Relaxed structures: TiTa

A uniaxial stress strained TiTa along [100]. Positive strain is tensile. The atoms and the rest of the lattice relaxed, so that the only stress is the imposed one.

TiTa (Cmmm), -0.8% uniaxial strain along [100], relaxed in PBEsol:
{"group": "Cmmm", "cell": {"a": 3.203, "b": 4.607, "c": 4.611}, "sites": [["Ta", "2a", 0, 0, 0], ["Ti", "2c", 0, 0.5, 0.5]]}

TiTa (Cmmm), -1.6% uniaxial strain along [100], relaxed in PBEsol:
{"group": "Cmmm", "cell": {"a": 3.177, "b": 4.623, "c": 4.627}, "sites": [["Ta", "2a", 0, 0, 0], ["Ti", "2c", 0, 0.5, 0.5]]}

TiTa (Cmmm), -2.4% uniaxial strain along [100], relaxed in PBEsol:
{"group": "Cmmm", "cell": {"a": 3.152, "b": 4.641, "c": 4.641}, "sites": [["Ta", "2a", 0, 0, 0], ["Ti", "2c", 0, 0.5, 0.5]]}

TiTa (Cmmm), -2.4% uniaxial strain along [100], other dimensions held, relaxed in PBEsol:
{"group": "Cmmm", "cell": {"a": 3.152, "b": 4.592, "c": 4.595}, "sites": [["Ta", "2a", 0, 0, 0], ["Ti", "2c", 0, 0.5, 0.5]]}
